Relaxed structures: MgTiF6

A uniaxial stress strained MgTiF6 along [0001]. Positive strain is tensile. Indices refer to the conventional cell of the ordered crystal (P-31c). The atoms and the rest of the lattice relaxed, so that the only stress is the imposed one.

MgTiF6 (P-31c), relaxed in PBEsol (Quantum ESPRESSO):
{"group": "P-31c", "cell": {"a": 5.019, "c": 9.183}, "sites": [["F", "12i", 0.048, 0.3247, 0.1183], ["Mg", "2c", "1/3", "2/3", 0.25], ["Ti", "2b", 0, 0, 0]]}

MgTiF6 (P-31c), -3% uniaxial strain along [0001], relaxed in HSE06 (VASP):
{"group": "P-31c", "cell": {"a": 5.058, "c": 8.925}, "sites": [["F", "12i", 0.0463, 0.324, 0.1192], ["Mg", "2c", "1/3", "2/3", 0.25], ["Ti", "2b", 0, 0, 0]]}

MgTiF6 (P-31c), -3% uniaxial strain along [0001], relaxed in PBEsol (Quantum ESPRESSO):
{"group": "P-31c", "cell": {"a": 5.056, "c": 8.906}, "sites": [["F", "12i", 0.0438, 0.3235, 0.1194], ["Mg", "2c", "1/3", "2/3", 0.25], ["Ti", "2b", 0, 0, 0]]}

MgTiF6 (P-31c), -3% uniaxial strain along [0001], relaxed in r2SCAN (VASP):
{"group": "P-31c", "cell": {"a": 4.976, "c": 8.863}, "sites": [["F", "12i", 0.0337, 0.3248, 0.1207], ["Mg", "2c", "1/3", "2/3", 0.25], ["Ti", "2b", 0, 0, 0]]}

MgTiF6 (P-31c), -1.5% uniaxial strain along [0001], relaxed in HSE06 (VASP):
{"group": "P-31c", "cell": {"a": 5.041, "c": 9.063}, "sites": [["F", "12i", 0.0488, 0.3246, 0.1187], ["Mg", "2c", "1/3", "2/3", 0.25], ["Ti", "2b", 0, 0, 0]]}

MgTiF6 (P-31c), -1.5% uniaxial strain along [0001], relaxed in PBEsol (Quantum ESPRESSO):
{"group": "P-31c", "cell": {"a": 5.038, "c": 9.044}, "sites": [["F", "12i", 0.0461, 0.3241, 0.1189], ["Mg", "2c", "1/3", "2/3", 0.25], ["Ti", "2b", 0, 0, 0]]}

MgTiF6 (P-31c), -1.5% uniaxial strain along [0001], relaxed in r2SCAN (VASP):
{"group": "P-31c", "cell": {"a": 4.953, "c": 9.0}, "sites": [["F", "12i", 0.0349, 0.3254, 0.1202], ["Mg", "2c", "1/3", "2/3", 0.25], ["Ti", "2b", 0, 0, 0]]}

MgTiF6 (P-31c), +1.5% uniaxial strain along [0001], relaxed in HSE06 (VASP):
{"group": "P-31c", "cell": {"a": 5.007, "c": 9.339}, "sites": [["F", "12i", 0.0528, 0.3254, 0.1177], ["Mg", "2c", "1/3", "2/3", 0.25], ["Ti", "2b", 0, 0, 0]]}

MgTiF6 (P-31c), +1.5% uniaxial strain along [0001], relaxed in PBEsol (Quantum ESPRESSO):
{"group": "P-31c", "cell": {"a": 5.003, "c": 9.32}, "sites": [["F", "12i", 0.0502, 0.3253, 0.1177], ["Mg", "2c", "1/3", "2/3", 0.25], ["Ti", "2b", 0, 0, 0]]}

MgTiF6 (P-31c), +1.5% uniaxial strain along [0001], relaxed in r2SCAN (VASP):
{"group": "P-31c", "cell": {"a": 4.907, "c": 9.274}, "sites": [["F", "12i", 0.0367, 0.3263, 0.1192], ["Mg", "2c", "1/3", "2/3", 0.25], ["Ti", "2b", 0, 0, 0]]}

MgTiF6 (P-31c), +3% uniaxial strain along [0001], relaxed in HSE06 (VASP):
{"group": "P-31c", "cell": {"a": 4.993, "c": 9.477}, "sites": [["F", "12i", 0.0552, 0.3259, 0.1172], ["Mg", "2c", "1/3", "2/3", 0.25], ["Ti", "2b", 0, 0, 0]]}

MgTiF6 (P-31c), +3% uniaxial strain along [0001], relaxed in PBEsol (Quantum ESPRESSO):
{"group": "P-31c", "cell": {"a": 4.983, "c": 9.457}, "sites": [["F", "12i", 0.0515, 0.3258, 0.1172], ["Mg", "2c", "1/3", "2/3", 0.25], ["Ti", "2b", 0, 0, 0]]}

MgTiF6 (P-31c), +3% uniaxial strain along [0001], relaxed in r2SCAN (VASP):
{"group": "P-31c", "cell": {"a": 4.885, "c": 9.411}, "sites": [["F", "12i", 0.0375, 0.3268, 0.1187], ["Mg", "2c", "1/3", "2/3", 0.25], ["Ti", "2b", 0, 0, 0]]}

MgTiF6 (P-31c), +3% uniaxial strain along [0001], other dimensions held, relaxed in HSE06 (VASP):
{"group": "P-31c", "cell": {"a": 5.029, "c": 9.477}, "sites": [["F", "12i", 0.0602, 0.326, 0.117], ["Mg", "2c", "1/3", "2/3", 0.25], ["Ti", "2b", 0, 0, 0]]}

MgTiF6 (P-31c), +3% uniaxial strain along [0001], other dimensions held, relaxed in PBEsol (Quantum ESPRESSO):
{"group": "P-31c", "cell": {"a": 5.021, "c": 9.457}, "sites": [["F", "12i", 0.0571, 0.3259, 0.117], ["Mg", "2c", "1/3", "2/3", 0.25], ["Ti", "2b", 0, 0, 0]]}

MgTiF6 (P-31c), +3% uniaxial strain along [0001], other dimensions held, relaxed in r2SCAN (VASP):
{"group": "P-31c", "cell": {"a": 4.931, "c": 9.411}, "sites": [["F", "12i", 0.0432, 0.3268, 0.1185], ["Mg", "2c", "1/3", "2/3", 0.25], ["Ti", "2b", 0, 0, 0]]}
